Computed properties of Hf3ZrTa2N6 (C2)

The starting structure is that of HfN (P6_3/mmc), with 1/3 of the Hf replaced by Ta and 1/6 of the Hf replaced by Zr in one ordered arrangement.

Method
Structure relaxed by PBE in the program VASP. Relaxed separately: the machine-learned potential PET-OMAD-S.

Computing times, on virtual CPUs of a shared server
Method | k-points | One run
PBE (VASP) | 7×7×6 | 3.7 min on 4 CPUs
PET-OMAD-S | n/a | under 1 s on 1 CPU
One run is the wall time to compute the 12-atom cell from scratch, at fixed geometry with those k-points, plus any analysis of its bands, orbitals and charges, which differs between methods.

The density of states is a broadened average over interpolated bands, and can be 20% or more from the value at the Fermi level itself. The k-mesh alone can make changes of about 3% in the density of states, so its trend here is hardly resolved.

Properties
Method | Formation energy (eV/atom) | Volume per atom (Å³) | Bulk modulus (GPa) | Density of states within 0.4 eV of E_F (states/eV per atom)
PBE | −1.492 | 11.40 | n/a | 0.34
PET-OMAD-S | −1.720 | 11.06 | 265 | n/a

It has no band gap in PBE.

Stability
At 0 K, PET-OMAD-S finds no imaginary vibration in a supercell of 48 atoms.

Structure
data_Hf3ZrTa2N6
_symmetry_space_group_name_H-M 'C2'
_symmetry_Int_Tables_number 5
_cell_length_a 9.282
_cell_length_b 5.358
_cell_length_c 6.309
_cell_angle_alpha 90
_cell_angle_beta 119.33
_cell_angle_gamma 90
loop_
_atom_site_label
_atom_site_fract_x
_atom_site_fract_y
_atom_site_fract_z
N1 0.4126 0.4223 0.2441
N2 0.0832 0.4104 0.2441
N3 0.2484 0.9175 0.2441
Zr1 0 0.5833 0.5
Hf1 0 0.7492 0
Hf2 0.1666 0.0832 0.4995
Ta1 0.3329 0.7504 0.0001